Computed properties of LiFeSn2O6 (C2/c)

The starting structure is a calculated one from the Open Quantum Materials Database.

We optimised the atoms and lattice with plane-wave HSE06 in our DFT code, keeping the symmetry. We then ran local-orbital LDA+U (SIESTA; U = 4 eV on Fe 3d) on the result. For comparison we relaxed it with r2SCAN (our DFT code) and the machine-learned potential PET-OMat-S.

Computing times, on virtual CPUs of a shared AMD EPYC server
Method | k-points | One run
HSE06 (our DFT code) | 4×4×4 | 76 s on 6 CPUs
r2SCAN (our DFT code) | 4×4×4 | 79 s on 2 CPUs
LDA+U (SIESTA) | 4×4×4 | not given
r2SCAN+rVV10 (our DFT code) | 4×4×4 | 39 s on 2 CPUs
TASK (VASP) | 4×4×4 | not given
PET-OMat-S | n/a | under 1 s on 1 CPU
PBEsol+DMFT (w2dynamics) | 6×6×6 | not given
One run is the wall time to compute the 20-atom cell from scratch, at fixed geometry with those k-points, plus any analysis of its bands, orbitals and charges, which differs between methods. DMFT's k-points and times are for primitive cells, which can have fewer atoms, and one run covers its bands and all the iterations of its loop.

Bulk LiFeSn2O6 was computed with parallel spins. At its relaxed geometry under PBEsol, one antiparallel start ends about 70 meV per magnetic atom lower, so the moment, gap and stability given are not the ground state's.

Band gap (eV): HSE06 gives 3.40, r2SCAN gives 1.64, LDA+U gives 1.70
Formation energy (eV/atom): HSE06 gives −1.658, r2SCAN gives −1.744
Spin moment per atom (μB): HSE06 gives 0.50, r2SCAN gives 0.50, LDA+U gives 0.50
Volume per atom (Å³): HSE06 gives 12.10, r2SCAN gives 12.07, PET-OMat-S gives 12.59
Bulk modulus (GPa): PET-OMat-S gives 99
Harmonic-mean electron mass (m_e): LDA+U gives 0.435
Shear modulus (GPa): PET-OMat-S gives 40

PBEsol in our DFT code disagrees on the band gap, giving 0.60 eV. Dynamical mean-field theory (PBEsol+DMFT in w2dynamics; U = 7.2 eV and J = 0.82 eV on Fe d; a static U of 8 eV on O p) describes the paramagnet at 600 K. Such results depend on U and J, and a gap is typically 0.6 eV off. The paramagnet is an insulator, whose gap is set by a wide band with few states. It has a gap of about 2.9 eV and unscreened d moments of up to 4.7 μB.

At 0 K, PBEsol in our DFT code finds no imaginary vibration at the zone centre.

Monoclinic, C2/c (No. 15), with a = 11.354 Å, b = 7.754 Å, c = 5.925 Å, β = 111.9°
Li 4e (0, 0.190, 1/4)
O 8f (0.0731, 0.374, 0.117), 8f (0.1487, 0.063, 0.444), 8f (0.3263, 0.165, 0.204)
Fe 4e (0, 0.570, 1/4)
Sn 8f (0.2593, 0.408, 0.199)

Li has 4 O at 1.92 to 1.96 Å; Fe has 6 O at 2.02 to 2.07 Å; Sn has 6 O at 1.98 to 2.38 Å.